Relaxed structures: HfGeSi2O8

Biaxial strain was applied to HfGeSi2O8 in the (001) plane. Positive strain is tensile. Indices refer to the conventional cell of the ordered crystal (I-4m2). The atoms and the rest of the lattice relaxed, so that the only stress is the imposed one.

HfGeSi2O8 (I-4m2), unstable to distortion according to a learned potential, relaxed in PBEsol (GPAW):
{"group": "I-4m2", "cell": {"a": 6.393, "c": 5.996}, "sites": [["Ge", "2c", 0, 0.5, 0.25], ["Hf", "2a", 0, 0, 0], ["O", "8i", 0, 0.1929, 0.3153], ["O", "8i", 0, 0.3158, 0.9378], ["Si", "2b", 0, 0, 0.5], ["Si", "2d", 0, 0.5, 0.75]]}

HfGeSi2O8 (I-4m2), -1% biaxial strain in the (001) plane, relaxed in PBEsol (GPAW):
{"group": "I-4m2", "cell": {"a": 6.329, "c": 6.041}, "sites": [["Ge", "2c", 0, 0.5, 0.25], ["Hf", "2a", 0, 0, 0], ["O", "8i", 0, 0.1941, 0.3156], ["O", "8i", 0, 0.3152, 0.9365], ["Si", "2b", 0, 0, 0.5], ["Si", "2d", 0, 0.5, 0.75]]}

HfGeSi2O8 (I-4m2), -2% biaxial strain in the (001) plane, relaxed in PBEsol (GPAW):
{"group": "I-4m2", "cell": {"a": 6.265, "c": 6.091}, "sites": [["Ge", "2c", 0, 0.5, 0.25], ["Hf", "2a", 0, 0, 0], ["O", "8i", 0, 0.195, 0.3159], ["O", "8i", 0, 0.3147, 0.9352], ["Si", "2b", 0, 0, 0.5], ["Si", "2d", 0, 0.5, 0.75]]}

HfGeSi2O8 (I-4m2), -3% biaxial strain in the (001) plane, relaxed in PBEsol (GPAW):
{"group": "I-4m2", "cell": {"a": 6.201, "c": 6.146}, "sites": [["Ge", "2c", 0, 0.5, 0.25], ["Hf", "2a", 0, 0, 0], ["O", "8i", 0, 0.1959, 0.3163], ["O", "8i", 0, 0.3143, 0.9338], ["Si", "2b", 0, 0, 0.5], ["Si", "2d", 0, 0.5, 0.75]]}

HfGeSi2O8 (I-4m2), -3% biaxial strain in the (001) plane, other dimensions held, relaxed in PBEsol (GPAW):
{"group": "I-4m2", "cell": {"a": 6.201, "c": 5.997}, "sites": [["Ge", "2c", 0, 0.5, 0.25], ["Hf", "2a", 0, 0, 0], ["O", "8i", 0, 0.1962, 0.316], ["O", "8i", 0, 0.315, 0.9369], ["Si", "2b", 0, 0, 0.5], ["Si", "2d", 0, 0.5, 0.75]]}
